LuNiAu12 (Fm-3c)

The starting structure is that of LaCoCu12 (Fm-3c), with Co replaced by Ni, La replaced by Lu, and Cu replaced by Au.

Method
VASP relaxed the atoms and the lattice in PBE, with PBE PAW potentials (Ni_pv, Lu_3, Au), a 520 eV cutoff, Gaussian smearing of 0.1 eV and 4×4×4 k-points along the computed cell's own vectors. The spins are collinear and spin–orbit coupling is left out, so no moment has an orbital part. An atom's moment is the part within a sphere round it, so the atoms' moments needn't add up to the cell's.

Computing times, on virtual CPUs of a shared Intel Xeon server
Method | k-points | Work | Runs | Total CPU time
PBE (VASP) | 4×4×4 | 1 cell of 28 atoms, relaxed | 3 | 4 h
A total includes any relaxation, mostly from another method's geometry, and further runs for band edges, spin states, other properties or references, whose cells and meshes can differ.

A machine-learned potential finds that the relaxed structure, once disturbed, distorts and gains about 78 meV per atom or more. The PBE formation energy is against the pure elements, each relaxed by the same method, and has no fitted corrections. In a test on known compounds, such values lay typically 0.05 eV per atom from measured enthalpies, and over 0.18 in one case of ten. It doesn't show whether the crystal is stable against other compounds.

Structure
The crystal is cubic, Fm-3c (No. 226), with a = 12.963 Å. These and the sites are of the conventional cell, and the computed one has 28 atoms.

Element | Site | Position | Spin moment in PBE (μB)
Ni | 8b | 0, 0, 0 | 0.00
Lu | 8a | 1/4, 1/4, 1/4 | 0.00
Au | 96i | 0, 0.1779, 0.1192 | 0.00

Results
Property | Method and value
Net spin moment of the 28-atom cell | PBE gives 0.00 μB
Formation energy | PBE gives −0.017 eV/atom
Volume | PBE gives 19.45 Å³ per atom

In PBE the state given has no atom with a moment of 0.1 μB or more, and no gap or one of under 0.1 eV. Its spins started with sizes of 1.5 μB on Ni. The crystal was first relaxed from a start with parallel spins, and one other pattern of signs was then tried at that geometry. That ended with much the same moments as the first. An order that wasn't tried may lie lower. The relaxation kept the symmetry of the atoms and their starting spins. Any distortions of under 0.02 Å were then averaged out.